Relaxed structures: Ca2Pt3PdAl4

One point defect at a time was put into Ca2Pt3PdAl4: Ca-on-Al antisite (site 3 of 3); Pt vacancy (5-fold site). The perfect cell has 30 atoms. Its lattice was held, and the atoms relaxed.

A neutral Ca-on-Al antisite (site 3 of 3) in Ca2Pt3PdAl4 (P-4m2), 30-atom cell, relaxed in r2SCAN:
30
Lattice="4.3106 4.3106 0 -4.3106 8.6213 0 0 0 10.0733" pbc="T T T"
Pd 0.066 4.331 0.146
Pd 4.244 4.291 0.146
Pt 2.091 6.412 0.181
Pt -2.091 10.831 0.181
Al -2.14 4.309 1.204
Al -2.171 8.623 1.204
Al 2.155 4.311 1.482
Ca -0.034 6.507 2.445
Ca 0.034 10.736 2.445
Ca 0 2.155 2.571
Pt -2.085 8.55 3.645
Pt 2.085 8.693 3.645
Pt 2.155 4.311 3.902
Al -0.118 4.454 4.996
Al -2.155 6.466 5.047
Al 2.013 6.585 4.999
Al -4.193 8.478 4.996
Al 0 8.621 5.047
Al -2.013 10.658 4.999
Pt 0 2.155 5.895
Pt -0.028 6.496 6.434
Pt 0.028 10.747 6.434
Ca 2.155 4.311 7.339
Ca -2.044 8.512 7.605
Ca 2.044 8.731 7.605
Ca 0 2.155 8.608
Al 0.058 6.393 8.872
Al -0.058 10.85 8.872
Pt -2.155 6.466 10.04
Pd 0 8.621 10.038

A neutral Ca-on-Al antisite (site 3 of 3) in Ca2Pt3PdAl4 (P-4m2), 30-atom cell, relaxed in PBEsol:
30
Lattice="4.2593 4.2593 0 -4.2593 8.5186 0 0 0 10.1758" pbc="T T T"
Pd 0.062 4.266 0.144
Pd 4.197 4.252 0.144
Pt 2.175 2.181 0.18
Pt 2.085 6.338 0.18
Al -2.12 4.266 1.24
Al -2.14 8.512 1.24
Al 2.13 4.259 1.505
Ca -0.022 6.42 2.476
Ca 0.022 10.617 2.476
Ca 0 2.13 2.591
Pt -2.05 8.435 3.675
Pt 2.05 8.602 3.675
Pt 2.13 4.259 3.92
Al -0.116 4.397 5.038
Al 1.994 6.507 5.039
Al -4.144 8.381 5.038
Al -1.994 10.53 5.039
Al -2.13 6.389 5.115
Al 0 8.519 5.114
Pt 0 2.13 5.988
Pt -0.02 6.412 6.516
Pt 0.02 10.625 6.516
Ca 2.13 4.259 7.387
Ca -2.02 8.405 7.677
Ca 2.02 8.632 7.677
Ca 0 2.13 8.68
Al 0.068 6.312 8.953
Al -0.068 10.725 8.953
Pt -2.13 6.389 10.138
Pd 0 8.519 10.143

A neutral Pt vacancy (5-fold site) in Ca2Pt3PdAl4 (P-4m2), 30-atom cell, relaxed in r2SCAN:
29
Lattice="4.3106 4.3106 0 -4.3106 8.6213 0 0 0 10.0733" pbc="T T T"
Pt 2.155 2.168 0.001
Pt 2.156 6.454 0.001
Al -2.153 4.308 1.236
Al -2.158 8.624 1.236
Al 2.155 4.311 1.302
Ca 0 2.155 2.465
Ca -0.014 6.482 2.454
Ca 0.014 10.761 2.454
Pt -2.146 4.302 3.709
Pt -2.164 8.63 3.709
Pt 2.155 4.311 3.789
Al -0.024 4.31 5.008
Al 2.155 6.491 5.008
Al -4.287 8.622 5.008
Al -2.155 10.752 5.008
Al -2.155 6.466 5.064
Al 0 8.621 5.063
Pt 0.042 6.424 6.357
Pt -0.042 10.819 6.357
Ca 2.155 4.311 7.604
Ca -2.118 8.582 7.612
Ca 2.118 8.661 7.612
Al 0.016 6.449 8.808
Al -0.016 10.793 8.808
Al 0 2.155 8.883
Pt -2.155 6.466 10.048
Pd 0 8.621 10.047
Pd 0.012 4.312 10.072
Pd 4.299 4.309 10.072

A neutral Pt vacancy (5-fold site) in Ca2Pt3PdAl4 (P-4m2), 30-atom cell, relaxed in PBEsol:
29
Lattice="4.2593 4.2593 0 -4.2593 8.5186 0 0 0 10.1758" pbc="T T T"
Al -2.13 4.26 1.272
Al 2.13 4.259 1.31
Al -2.129 8.518 1.272
Ca 0 2.13 2.484
Ca 0.001 6.392 2.499
Ca -0.001 10.646 2.499
Pt -2.12 4.251 3.745
Pt -2.139 8.527 3.745
Pt 2.13 4.259 3.798
Al 0.014 0.036 5.085
Al 2.093 2.114 5.085
Al -0.014 4.224 5.085
Al -2.13 6.389 5.121
Al 2.166 6.405 5.085
Al 0 8.519 5.12
Pt 0.05 6.34 6.427
Pt -0.05 10.697 6.427
Ca 2.13 4.259 7.679
Ca -2.087 8.473 7.682
Ca 2.087 8.564 7.682
Al 0 2.13 8.888
Al 0.02 6.369 8.882
Al -0.02 10.668 8.882
Pd -0.006 0.012 10.166
Pt 2.117 2.136 10.167
Pd 0.006 4.247 10.166
Pt -2.13 6.389 10.15
Pt 2.142 6.383 10.167
Pd 0 8.519 10.153
